Relaxed structures: Nb4AlTe8

In Nb4AlTe8, every Nb atom was replaced by V or Ta. Each began in the structure of Nb4AlTe8, and the atoms and the lattice relaxed within its symmetry.

Nb4AlTe8 (F-43m), relaxed in PBE (GPAW):
{"group": "F-43m", "cell": {"a": 11.241}, "sites": [["Al", "4d", 0.25, 0.25, 0.75], ["Nb", "16e", 0.1501, 0.1501, 0.1501], ["Te", "16e", 0.1131, 0.1131, 0.3869], ["Te", "16e", 0.1134, 0.1134, 0.8866]]}

V4AlTe8 (F-43m), held on the lattice of Nb4AlTe8, spin-polarized, relaxed in PBE (GPAW):
{"group": "F-43m", "cell": {"a": 11.242}, "sites": [["Al", "4d", 0.25, 0.25, 0.75], ["Te", "16e", 0.1125, 0.1125, 0.8875], ["Te", "16e", 0.1212, 0.1212, 0.3788], ["V", "16e", 0.1424, 0.1424, 0.1424]]}
